Crystal record: Ni4SnBiSb2 (Pmm2)

This crystal was built from Au2SnSb (Pmc21) by replacing Au by Ni, then making a 1 + 1 superlattice of Sn and Bi (001) planes (on the ordered crystal's own axes).

VASP relaxed the cell in r2SCAN, with PBE PAW potentials (Ni, Sn_d, Sb, Bi_d), a 450 eV cutoff, Gaussian smearing of 0.1 eV. A copy was also relaxed with PBEsol (VASP) and the machine-learned potential PET-OMat-S.

Computing times, on virtual CPUs of a shared AMD EPYC server
Method | k-points | One run
r2SCAN (VASP) | 10×9×4 | not given
r2SCAN (GPAW) | 10×9×4 | 13 min on 8 CPUs
PBEsol (VASP) | 10×9×4 | not given
MVS (VASP) | 10×9×4 | not given
rSCAN (VASP) | 10×9×4 | not given
PET-OMat-S | n/a | under 1 s on 1 CPU
PBEsol+DMFT (w2dynamics) | 10×10×4 | not given
One run is the wall time to compute the 8-atom cell from scratch, at fixed geometry with those k-points, plus any analysis of its bands, orbitals and charges, which differs between methods. DMFT's k-points and times are for primitive cells, which can have fewer atoms, and one run covers its bands and all the iterations of its loop.

The properties listed below are for a state with no moment on Ni. The density of states is a broadened average over interpolated bands, and can be 20% or more from the value at the Fermi level itself.

The crystal is orthorhombic (Pmm2). Its primitive cell in extended XYZ format, in Å:
8
Lattice="0 -3.5733 0 -3.9143 0 0 0 0 -9.758" pbc="T T T"
Bi 0 -2.68 -7.238
Sn 0 -0.893 -2.327
Sb -1.957 -0.893 -9.487
Sb -1.957 -2.68 -4.443
Ni 0 -0.893 -4.928
Ni 0 -2.68 -0.231
Ni -1.957 -0.893 -6.515
Ni -1.957 -2.68 -1.801

Formation energy (eV/atom): r2SCAN gives −0.029, PBEsol gives −0.144, PET-OMat-S gives −0.081
Volume per atom (Å³): r2SCAN gives 17.06, PBEsol gives 16.72, PET-OMat-S gives 17.45
Bulk modulus (GPa): PET-OMat-S gives 96
Density of states within 0.4 eV of E_F (states/eV per atom): r2SCAN gives 0.51, PBEsol gives 0.53

It has no band gap in r2SCAN, and the states at the Fermi level are mainly Ni d. Dynamical mean-field theory (PBEsol+DMFT in w2dynamics; U = 8.5 eV and J = 0.93 eV on Ni d; a static U of 2 eV on Sb p) describes the paramagnet at 600 K. Such results depend on U and J, and some true Mott insulators stay metals. The paramagnet is a Fermi liquid. It has a mass enhancement of 1.2 and no large unscreened d moment.

At 0 K, PET-OMat-S finds no imaginary vibration in a supercell of 32 atoms.